Relaxed structures: LaRhGe3

The amount of Sb in LaRhGe3 was varied, by putting it in place of one Ge atom (5-fold site) in cells of 25 and 10 atoms. In each cell the atoms and the lattice relaxed.

LaRhGe3 (I4mm), relaxed in rev-vdW-DF2 (VASP):
{"group": "I4mm", "cell": {"a": 4.452, "c": 10.118}, "sites": [["Ge", "2a", 0, 0, 0.999], ["Ge", "4b", 0, 0.5, 0.1589], ["La", "2a", 0, 0, 0.4203], ["Rh", "2a", 0, 0, 0.7612]]}

Sb substituting for Ge (5-fold site) in LaRhGe3 (I4mm), 16.7% Sb, relaxed in r2SCAN (VASP):
10
Lattice="-2.2617 -2.2617 -5.0903 2.2617 2.2617 -5.0903 4.5266 -4.5266 0" pbc="T T T"
La 2.263 -2.263 -9.437
Rh 0 0 -7.626
Ge 2.253 -4.414 -6.735
Ge 0.113 -2.273 -6.735
Ge 4.414 -2.253 -6.735
Ge 2.273 -0.113 -6.735
Ge 2.263 -2.263 -5.056
La 0 0 -4.265
Rh 2.263 -2.263 -2.632
Sb 0 0 0.001

Sb substituting for Ge (5-fold site) in LaRhGe3 (I4mm), 16.7% Sb, relaxed in PBEsol (GPAW):
10
Lattice="-2.2427 -2.2427 -5.0611 2.2427 2.2427 -5.0611 4.489 -4.489 0" pbc="T T T"
La 2.245 -2.245 -9.375
Rh 0 0 -7.592
Ge 2.235 -4.384 -6.695
Ge 0.105 -2.254 -6.695
Ge 4.384 -2.235 -6.695
Ge 2.254 -0.105 -6.695
Ge 2.245 -2.245 -5.023
La 0 0 -4.238
Rh 2.245 -2.245 -2.623
Sb 0 0 -0.006

Sb substituting for Ge (5-fold site) in LaRhGe3 (I4mm), 16.7% Sb, relaxed in rev-vdW-DF2 (VASP):
10
Lattice="-2.2677 -2.2677 -5.1102 2.2677 2.2677 -5.1102 4.5382 -4.5382 0" pbc="T T T"
Sb 0 0 -10.208
La 2.269 -2.269 -9.466
Rh 0 0 -7.658
Ge 2.258 -4.438 -6.767
Ge 0.1 -2.28 -6.767
Ge 4.438 -2.258 -6.767
Ge 2.28 -0.1 -6.767
Ge 2.269 -2.269 -5.067
La 0 0 -4.279
Rh 2.269 -2.269 -2.649
